Relaxed structures: HfZr2CN2

In HfZr2CN2, a fraction x of the Zr atoms was replaced by Ti. Every composition used one cell of 12 atoms with 4 of these sites, and the atoms and the lattice relaxed.

HfZr2CN2 (Fmm2), relaxed in PBE (VASP):
{"group": "Fmm2", "cell": {"a": 4.608, "b": 4.609, "c": 13.888}, "sites": [["C", "4a", 0, 0, 0.998], ["Hf", "4a", 0, 0, 0.8353], ["N", "4a", 0, 0, 0.3315], ["N", "4a", 0, 0, 0.6705], ["Zr", "4a", 0, 0, 0.1642], ["Zr", "4a", 0, 0, 0.5005]]}
